Relaxed structures: BaSr2Ti3O9

In BaSr2Ti3O9, every Ti atom was replaced by Zr or Hf. Each began in the structure of BaSr2Ti3O9, and the atoms and the lattice relaxed within its symmetry.

BaSr2Zr3O9 (P4/mmm), held on the lattice of BaSr2Ti3O9, relaxed in PBEsol (VASP):
{"group": "P4/mmm", "cell": {"a": 3.926, "c": 11.775}, "sites": [["Ba", "1a", 0, 0, 0], ["O", "1c", 0.5, 0.5, 0], ["O", "2e", 0, 0.5, 0.5], ["O", "2h", 0.5, 0.5, 0.3343], ["O", "4i", 0, 0.5, 0.1746], ["Sr", "2g", 0, 0, 0.3358], ["Zr", "1d", 0.5, 0.5, 0.5], ["Zr", "2h", 0.5, 0.5, 0.1689]]}
